Relaxed structures: MgBe2P2

Films of MgBe2P2 were cut with (11-20) or (10-11) faces. Each has the bulk's composition, and bare surfaces. The in-plane lattice was held at the bulk's, and all atoms relaxed.

MgBe2P2 (P-3m1), relaxed in HSE06 (our DFT code):
{"group": "P-3m1", "cell": {"a": 3.634, "c": 6.198}, "sites": [["Be", "2d", "1/3", "2/3", 0.3732], ["Mg", "1a", 0, 0, 0], ["P", "2d", "1/3", "2/3", 0.7324]]}

MgBe2P2 (P-3m1), relaxed in SOGGA (VASP):
{"group": "P-3m1", "cell": {"a": 3.619, "c": 6.159}, "sites": [["Be", "2d", "1/3", "2/3", 0.3745], ["Mg", "1a", 0, 0, 0], ["P", "2d", "1/3", "2/3", 0.7341]]}

The (11-20) surface of MgBe2P2 (P-3m1), 12.7 Å film, relaxed in HSE06 (our DFT code):
35
Lattice="6.1972 0 0 0 6.2944 0 0 0 23.8823" pbc="T T F"
P 1.701 1.093 6.391
P 4.496 5.202 6.391
Mg 0 3.147 6.687
Be 3.763 0.88 6.77
Be 2.435 5.414 6.77
Mg 0 0 8.122
Be 2.31 2.062 8.276
P 4.544 2.12 8.317
P 1.653 4.174 8.317
Be 3.887 4.232 8.276
Be 3.874 1.028 10.148
P 1.658 1.051 10.119
P 4.539 5.243 10.119
Be 2.323 5.266 10.148
Mg 0 3.147 10.16
Mg 0 0 11.941
Be 2.316 2.087 11.941
P 4.537 2.102 11.941
P 1.66 4.193 11.941
Be 3.882 4.207 11.941
Be 3.874 1.028 13.734
Mg 0 3.147 13.723
Be 2.323 5.266 13.734
P 1.658 1.051 13.764
P 4.539 5.243 13.764
Be 2.31 2.062 15.607
P 4.544 2.12 15.566
P 1.653 4.174 15.566
Be 3.887 4.232 15.607
Mg 0 0 15.76
Be 3.763 0.88 17.112
Be 2.435 5.414 17.112
Mg 0 3.147 17.195
P 1.701 1.093 17.492
P 4.496 5.202 17.492

The (11-20) surface of MgBe2P2 (P-3m1), 12.7 Å film, relaxed in PBEsol (our DFT code):
35
Lattice="6.1797 0 0 0 6.28 0 0 0 23.8823" pbc="T T F"
P 1.692 1.091 6.4
P 4.488 5.189 6.4
Mg 0 3.14 6.688
Be 3.755 0.881 6.782
Be 2.425 5.399 6.782
Mg 0 0 8.14
Be 2.309 2.058 8.286
P 4.533 2.116 8.333
P 1.646 4.164 8.333
Be 3.871 4.222 8.286
P 1.645 1.046 10.121
P 4.534 5.234 10.121
Be 3.853 1.026 10.154
Mg 0 3.14 10.163
Be 2.326 5.254 10.154
Mg 0 0 11.941
Be 2.31 2.081 11.941
P 4.525 2.097 11.941
P 1.655 4.183 11.941
Be 3.869 4.199 11.941
Be 3.853 1.026 13.729
Mg 0 3.14 13.72
Be 2.326 5.254 13.729
P 1.645 1.046 13.761
P 4.534 5.234 13.761
P 4.533 2.116 15.55
P 1.646 4.164 15.55
Be 2.309 2.058 15.596
Be 3.871 4.222 15.596
Mg 0 0 15.742
Be 3.755 0.881 17.1
Be 2.425 5.399 17.1
Mg 0 3.14 17.194
P 1.692 1.091 17.482
P 4.488 5.189 17.482

The (11-20) surface of MgBe2P2 (P-3m1), 12.7 Å film, relaxed in r2SCAN (our DFT code):
35
Lattice="6.2031 0 0 0 6.3122 0 0 0 23.8823" pbc="T T F"
P 1.7 1.097 6.382
P 4.503 5.215 6.382
Mg 0 3.156 6.676
Be 3.765 0.88 6.753
Be 2.438 5.432 6.753
Mg 0 0 8.114
Be 2.316 2.072 8.265
P 4.551 2.121 8.305
P 1.652 4.191 8.305
Be 3.887 4.24 8.265
Be 3.873 1.03 10.145
P 1.658 1.055 10.114
Be 2.33 5.283 10.145
P 4.545 5.257 10.114
Mg 0 3.156 10.152
Mg 0 0 11.941
Be 2.321 2.094 11.941
P 4.545 2.106 11.941
P 1.658 4.206 11.941
Be 3.882 4.218 11.941
Be 3.873 1.03 13.738
Mg 0 3.156 13.73
Be 2.33 5.283 13.738
P 1.658 1.055 13.768
P 4.545 5.257 13.768
Be 2.316 2.072 15.617
P 4.551 2.121 15.577
P 1.652 4.191 15.577
Be 3.887 4.24 15.617
Mg 0 0 15.768
Be 3.765 0.88 17.129
Be 2.438 5.432 17.129
Mg 0 3.156 17.207
P 1.7 1.097 17.5
P 4.503 5.215 17.5

The (11-20) surface of MgBe2P2 (P-3m1), 12.7 Å film, relaxed in SOGGA (VASP):
35
Lattice="6.1586 0 0 0 6.2679 0 0 0 23.8823" pbc="T T F"
P 1.682 1.091 6.4
P 4.477 5.177 6.4
Mg 0 3.134 6.701
Be 3.746 0.879 6.793
Be 2.413 5.389 6.793
Mg 0 0 8.151
Be 2.301 2.051 8.291
P 4.52 2.113 8.346
P 1.638 4.155 8.346
Be 3.858 4.217 8.291
P 1.63 1.042 10.123
P 4.529 5.226 10.123
Be 3.833 1.024 10.157
Mg 0 3.134 10.167
Be 2.326 5.243 10.157
Mg 0 0 11.941
Be 2.302 2.076 11.941
P 4.512 2.093 11.941
P 1.646 4.175 11.941
Be 3.856 4.192 11.941
Be 3.833 1.024 13.725
Mg 0 3.134 13.715
Be 2.326 5.243 13.725
P 1.63 1.042 13.759
P 4.529 5.226 13.759
P 4.52 2.113 15.536
P 1.638 4.155 15.536
Be 2.301 2.051 15.592
Be 3.858 4.217 15.592
Mg 0 0 15.732
Be 3.746 0.879 17.089
Be 2.413 5.389 17.089
Mg 0 3.134 17.181
P 1.682 1.091 17.482
P 4.477 5.177 17.482

The (10-11) surface of MgBe2P2 (P-3m1), 14.0 Å film, relaxed in HSE06 (our DFT code):
25
Lattice="3.634 0 0 -1.817 6.9505 0 0 0 25.8391" pbc="T T F"
Be 0 5.38 6.882
P 1.817 6.439 7.057
Mg 1.817 1.463 7.421
P 0 3.365 7.41
Be 1.817 4.403 8.166
Be 1.817 6.761 9.284
P 1.817 0.885 9.937
Mg 0 2.877 10.063
P 1.817 4.811 10.321
Be 0 5.862 10.962
Be 1.817 1.268 12.101
P 0 2.329 12.717
Mg 1.817 4.285 12.92
P 0 6.241 13.122
Be 0 0.35 13.738
Be 0 2.707 14.877
P 1.817 3.758 15.518
Mg 0 5.692 15.776
P 0 0.734 15.903
Be 1.817 1.808 16.555
Be 1.817 4.166 17.673
Mg 0 0.156 18.418
P 0 5.204 18.429
P 1.817 2.13 18.782
Be 0 3.19 18.957

The (10-11) surface of MgBe2P2 (P-3m1), 14.0 Å film, relaxed in PBEsol (our DFT code):
25
Lattice="3.6257 0 0 -1.8129 6.9317 0 0 0 25.8391" pbc="T T F"
Be 0 5.365 6.904
P 1.813 6.428 7.071
Mg 1.813 1.455 7.432
P 0 3.352 7.422
Be 1.813 4.398 8.174
Be 1.813 6.738 9.298
P 1.813 0.883 9.946
Mg 0 2.865 10.068
P 1.813 4.792 10.329
Be 0 5.848 10.966
Be 1.813 1.259 12.108
P 0 2.327 12.713
Mg 1.813 4.273 12.92
P 0 6.22 13.126
Be 0 0.356 13.731
Be 0 2.699 14.873
P 1.813 3.754 15.51
Mg 0 5.681 15.771
P 0 0.732 15.893
Be 1.813 1.808 16.541
Be 1.813 4.148 17.665
Mg 0 0.159 18.407
P 0 5.194 18.417
P 1.813 2.118 18.768
Be 0 3.181 18.935

The (10-11) surface of MgBe2P2 (P-3m1), 14.0 Å film, relaxed in r2SCAN (our DFT code):
25
Lattice="3.6444 0 0 -1.8222 6.9599 0 0 0 25.8391" pbc="T T F"
Be 0 5.378 6.867
P 1.822 6.442 7.045
Mg 1.822 1.454 7.405
P 0 3.361 7.401
Be 1.822 4.405 8.148
Be 1.822 6.765 9.28
P 1.822 0.887 9.929
Mg 0 2.877 10.059
P 1.822 4.811 10.313
Be 0 5.871 10.953
Be 1.822 1.266 12.102
P 0 2.334 12.717
Mg 1.822 4.29 12.92
P 0 6.247 13.122
Be 0 0.355 13.737
Be 0 2.71 14.886
P 1.822 3.769 15.526
Mg 0 5.703 15.78
P 0 0.734 15.91
Be 1.822 1.816 16.559
Be 1.822 4.176 17.691
Mg 0 0.167 18.434
P 0 5.22 18.438
P 1.822 2.139 18.794
Be 0 3.203 18.972

The (10-11) surface of MgBe2P2 (P-3m1), 14.0 Å film, relaxed in SOGGA (VASP):
25
Lattice="3.6188 0 0 -1.8094 6.9101 0 0 0 25.8391" pbc="T T F"
Be 0 5.354 6.926
P 1.809 6.419 7.076
P 0 3.338 7.427
Mg 1.809 1.451 7.452
Be 1.809 4.389 8.179
Be 1.809 6.714 9.304
P 1.809 0.883 9.955
Mg 0 2.854 10.069
P 1.809 4.771 10.334
Be 0 5.829 10.97
Be 1.809 1.25 12.114
P 0 2.326 12.709
Mg 1.809 4.26 12.92
P 0 6.194 13.13
Be 0 0.359 13.725
Be 0 2.69 14.869
P 1.809 3.749 15.505
Mg 0 5.665 15.77
P 0 0.727 15.885
Be 1.809 1.805 16.535
Be 1.809 4.131 17.66
Mg 0 0.159 18.387
P 0 5.182 18.412
P 1.809 2.101 18.763
Be 0 3.166 18.913
